Relaxed structures: Ca3NbO4

In Ca3NbO4, a fraction x of the Ca atoms was replaced by Sr. Every composition used one cell of 16 atoms with 6 of these sites, and the atoms and the lattice relaxed.

Sr3NbO4 (Pm-3m), relaxed in PBEsol:
{"group": "Pm-3m", "cell": {"a": 4.906}, "sites": [["Nb", "1a", 0, 0, 0], ["O", "1b", 0.5, 0.5, 0.5], ["O", "3d", 0, 0, 0.5], ["Sr", "3c", 0, 0.5, 0.5]]}
